Trigonal Hf2Sn2PtS10 from first principles

Hf2Sn2PtS10 was derived from Zr2Sn2PtS10 (P-3m1; itself made from SnS2 by substitution) by replacing Zr by Hf.

Our DFT code relaxed the cell in r2SCAN+rVV10, with our DFT code's soft PAW datasets, plane waves to 500 eV, Gaussian smearing of 0.1 eV. That geometry also served for the hybrid HSE06 (our DFT code). A copy was also relaxed with rVV10 (our DFT code).

Computing times, on virtual CPUs of a shared AMD EPYC server
Method | k-points | One run
r2SCAN+rVV10 (our DFT code) | 10×10×1 | 35 s on 2 CPUs
rVV10 (our DFT code) | 10×10×1 | 39 s on 1 CPU
TM (VASP) | 10×10×1 | not given
LAK (VASP) | 10×10×1 | not given
DD-r2SCANH (VASP) | 6×6×1 | not given
HSE06 (our DFT code) | 10×10×1 | 61 s on 8 CPUs
One run is the wall time to compute the 15-atom cell from scratch, at fixed geometry with those k-points, plus any analysis of its bands, orbitals and charges, which differs between methods. One run of DD-r2SCANH (VASP) leaves out the run for its permittivity.

Spin-orbit coupling is left out of the properties listed below, though the crystal holds Pt. The formation energy's elemental references include the S8 molecule.

Property | Method and value
Band gap (eV) | r2SCAN+rVV10 gives 1.04, HSE06 gives 1.53, rVV10 gives 0.63
Formation energy (eV/atom) | r2SCAN+rVV10 gives −1.092, rVV10 gives −0.966
Volume per atom (Å³) | r2SCAN+rVV10 gives 21.91, rVV10 gives 22.40
Bulk modulus (GPa) | rVV10 gives 41
Harmonic-mean electron mass (m_e) | r2SCAN+rVV10 gives 0.535, HSE06 gives 0.585, rVV10 gives 0.557

In r2SCAN+rVV10 the gap is indirect; the valence edge is mainly S p; the conduction edge is mainly Hf d and S p.

At 0 K, r2SCAN+rVV10 finds no imaginary vibration at the zone centre.

data_Hf2Sn2PtS10
_symmetry_space_group_name_H-M 'P-3m1'
_symmetry_Int_Tables_number 164
_cell_length_a 3.621
_cell_length_b 3.621
_cell_length_c 28.942
_cell_angle_alpha 90
_cell_angle_beta 90
_cell_angle_gamma 120
loop_
_atom_site_label
_atom_site_fract_x
_atom_site_fract_y
_atom_site_fract_z
S1 0.6667 0.3333 0.1409
S2 0.3333 0.6667 0.0411
S3 0.3333 0.6667 0.2405
S4 0.6667 0.3333 0.3451
S5 0.3333 0.6667 0.4472
Hf1 0 0 0.1907
Sn1 0 0 0.3961
Pt1 0 0 0